Relaxed structures: Sn5GeSe6

In Sn5GeSe6, every Ge atom was replaced by Cd or Hg. Each began in the structure of Sn5GeSe6, and the atoms and the lattice relaxed within its symmetry.

Sn5GeSe6 (C2/m), relaxed in PBEsol (GPAW):
{"group": "C2/m", "cell": {"a": 7.212, "b": 12.461, "c": 7.201, "beta": 109.43}, "sites": [["Ge", "2d", 0, 0.5, 0.5], ["Se", "4i", 0.2401, 0.5, 0.2529], ["Se", "8j", 0.2416, 0.3391, 0.7418], ["Sn", "2a", 0, 0, 0], ["Sn", "4g", 0, 0.3325, 0], ["Sn", "4h", 0, 0.1674, 0.5]]}

Sn5CdSe6 (C2/m), relaxed in PBEsol (GPAW):
{"group": "C2/m", "cell": {"a": 7.219, "b": 12.488, "c": 7.248, "beta": 109.57}, "sites": [["Cd", "2d", 0, 0.5, 0.5], ["Se", "4i", 0.2418, 0.5, 0.2518], ["Se", "8j", 0.2417, 0.3389, 0.742], ["Sn", "2a", 0, 0, 0], ["Sn", "4g", 0, 0.3349, 0], ["Sn", "4h", 0, 0.1681, 0.5]]}

Sn5CdSe6 (C2/m), held on the lattice of Sn5GeSe6, relaxed in r2SCAN (VASP):
{"group": "C2/m", "cell": {"a": 7.306, "b": 12.626, "c": 7.294, "beta": 109.37}, "sites": [["Cd", "2d", 0, 0.5, 0.5], ["Se", "4i", 0.2407, 0.5, 0.2492], ["Se", "8j", 0.2407, 0.3393, 0.7407], ["Sn", "2a", 0, 0, 0], ["Sn", "4g", 0, 0.3371, 0], ["Sn", "4h", 0, 0.1699, 0.5]]}

Sn5CdSe6 (C2/m), held on the lattice of Sn5GeSe6, relaxed in PBEsol (GPAW):
{"group": "C2/m", "cell": {"a": 7.202, "b": 12.47, "c": 7.203, "beta": 109.43}, "sites": [["Cd", "2d", 0, 0.5, 0.5], ["Se", "4i", 0.2417, 0.5, 0.2527], ["Se", "8j", 0.2423, 0.3387, 0.7425], ["Sn", "2a", 0, 0, 0], ["Sn", "4g", 0, 0.3345, 0], ["Sn", "4h", 0, 0.1679, 0.5]]}
